Relaxed structures: HfPtS4

Sheets with different numbers of (100) layers were taken from layered HfPtS4, stacked as in the bulk. Indices refer to the conventional cell of the ordered crystal (P2/m). On the hexagonal axes of the simpler crystal in which Hf and Pt aren't told apart, (100) is of the type {0001}. Each sheet stands free in vacuum, and its atoms and in-plane lattice relaxed.

A sheet of HfPtS4 (P2/m), 1 layer, unstable to distortion according to a learned potential, relaxed in PBE+D3(BJ) (GPAW):
6
Lattice="5.8983 0 0 0 3.5839 0 0 0 15.9777" pbc="T T F"
S 4.881 1.792 6.5
S 2.126 0 6.586
Hf 0 0 7.989
Pt 2.949 1.792 7.989
S 3.772 0 9.392
S 1.017 1.792 9.478
